Relaxed structures: Nb3WO8

A uniaxial stress strained Nb3WO8 along [010]. Positive strain is tensile. Indices refer to the conventional cell of the ordered crystal (C2/m). On the tetragonal axes of the simpler crystal in which Nb and W aren't told apart, [010] is of the type <001>. The atoms and the rest of the lattice relaxed, so that the only stress is the imposed one.

Nb3WO8 (C2/m), -1.5% uniaxial strain along [010], relaxed in PBEsol (VASP):
{"group": "C2/m", "cell": {"a": 9.931, "b": 5.556, "c": 4.959, "beta": 90.19}, "sites": [["Nb", "2b", 0, 0.5, 0], ["Nb", "4f", 0.25, 0.25, 0.5], ["O", "4i", 0.1409, 0, 0.2779], ["O", "4i", 0.1418, 0.5, 0.2854], ["O", "8j", 0.1061, 0.2443, 0.7863], ["W", "2a", 0, 0, 0]]}

Nb3WO8 (C2/m), -0.75% uniaxial strain along [010], relaxed in PBEsol (VASP):
{"group": "C2/m", "cell": {"a": 9.912, "b": 5.598, "c": 4.949, "beta": 90.2}, "sites": [["Nb", "2b", 0, 0.5, 0], ["Nb", "4f", 0.25, 0.25, 0.5], ["O", "4i", 0.1413, 0, 0.2787], ["O", "4i", 0.1421, 0.5, 0.2861], ["O", "8j", 0.1059, 0.2442, 0.7869], ["W", "2a", 0, 0, 0]]}

Nb3WO8 (C2/m), +0.75% uniaxial strain along [010], relaxed in PBEsol (VASP):
{"group": "C2/m", "cell": {"a": 9.87, "b": 5.683, "c": 4.929, "beta": 90.22}, "sites": [["Nb", "2b", 0, 0.5, 0], ["Nb", "4f", 0.25, 0.25, 0.5], ["O", "4i", 0.1422, 0, 0.2804], ["O", "4i", 0.1427, 0.5, 0.2878], ["O", "8j", 0.1054, 0.244, 0.7882], ["W", "2a", 0, 0, 0]]}

Nb3WO8 (C2/m), +1.5% uniaxial strain along [010], relaxed in PBEsol (VASP):
{"group": "C2/m", "cell": {"a": 9.847, "b": 5.725, "c": 4.918, "beta": 90.23}, "sites": [["Nb", "2b", 0, 0.5, 0], ["Nb", "4f", 0.25, 0.25, 0.5], ["O", "4i", 0.1427, 0, 0.2814], ["O", "4i", 0.1431, 0.5, 0.2887], ["O", "8j", 0.1051, 0.2439, 0.7889], ["W", "2a", 0, 0, 0]]}

Nb3WO8 (C2/m), +1.5% uniaxial strain along [010], other dimensions held, relaxed in PBEsol (VASP):
{"group": "C2/m", "cell": {"a": 9.891, "b": 5.725, "c": 4.939, "beta": 90.21}, "sites": [["Nb", "2b", 0, 0.5, 0], ["Nb", "4f", 0.25, 0.25, 0.5], ["O", "4i", 0.1425, 0, 0.2811], ["O", "4i", 0.143, 0.5, 0.2886], ["O", "8j", 0.1051, 0.2439, 0.7889], ["W", "2a", 0, 0, 0]]}
